Relaxed structures: InTeI

Sheets with different numbers of (100) layers were taken from layered InTeI, stacked as in the bulk. Each sheet stands free in vacuum, and its atoms and in-plane lattice relaxed.

A sheet of InTeI (P21/c), 1 layer, relaxed in r2SCAN+D3(BJ) (VASP):
12
Lattice="7.7202 0 0 0 8.1293 0 0 0 16.7588" pbc="T T F"
I 0.735 4.981 6.472
I 4.595 7.213 6.472
Te 0.578 0.925 6.719
Te 4.438 3.139 6.719
In 3.072 1.122 8.14
In 6.932 2.943 8.14
In 3.904 5.187 8.619
In 0.044 7.007 8.619
Te 6.397 4.99 10.04
Te 2.537 7.204 10.04
I 6.241 0.917 10.287
I 2.381 3.148 10.287

A sheet of InTeI (P21/c), 1 layer, relaxed in PBE+D3(BJ) (VASP):
12
Lattice="7.626 0 0 0 8.1364 0 0 0 16.7588" pbc="T T F"
I 0.792 5.004 6.472
I 4.605 7.201 6.472
Te 0.582 0.916 6.692
Te 4.395 3.153 6.692
In 3.087 1.096 8.134
In 6.9 2.972 8.134
In 3.804 5.164 8.624
In 7.617 7.04 8.624
Te 6.308 4.984 10.067
Te 2.495 7.221 10.067
I 6.099 0.935 10.287
I 2.286 3.133 10.287

A sheet of InTeI (P21/c), 2 layers, relaxed in r2SCAN+D3(BJ) (VASP):
24
Lattice="7.7178 0 0 0 8.1263 0 0 0 23.5744" pbc="T T F"
I 0.712 4.987 6.367
I 4.571 7.202 6.367
Te 0.54 0.917 6.615
Te 4.399 3.146 6.615
In 3.045 1.107 8.02
In 6.903 2.956 8.02
In 3.876 5.185 8.528
In 0.017 7.005 8.528
Te 6.371 4.985 9.945
Te 2.512 7.204 9.945
I 6.177 0.938 10.159
I 2.318 3.125 10.159
I 3.912 5.002 13.415
I 0.053 7.188 13.415
Te 3.717 0.922 13.629
Te 7.576 3.141 13.629
In 6.212 1.122 15.047
In 2.353 2.942 15.047
In 7.044 5.171 15.554
In 3.185 7.019 15.554
Te 1.83 4.98 16.959
Te 5.689 7.209 16.959
I 1.659 0.924 17.208
I 5.518 3.139 17.208

A sheet of InTeI (P21/c), 2 layers, relaxed in PBE+D3(BJ) (VASP):
24
Lattice="7.6228 0 0 0 8.1338 0 0 0 23.5744" pbc="T T F"
I 0.791 5.022 6.454
I 4.603 7.179 6.454
Te 0.565 0.909 6.681
Te 4.376 3.158 6.681
In 3.088 1.068 8.099
In 6.9 2.999 8.099
In 3.792 5.155 8.63
In 7.603 7.045 8.63
Te 6.303 4.98 10.065
Te 2.492 7.221 10.065
I 6.051 0.967 10.243
I 2.239 3.1 10.243
I 3.913 5.034 13.331
I 0.102 7.167 13.331
Te 3.661 0.913 13.509
Te 7.473 3.154 13.509
In 6.173 1.088 14.944
In 2.361 2.978 14.944
In 6.876 5.135 15.476
In 3.065 7.066 15.476
Te 1.776 4.976 16.893
Te 5.588 7.225 16.893
I 1.55 0.955 17.12
I 5.362 3.112 17.12
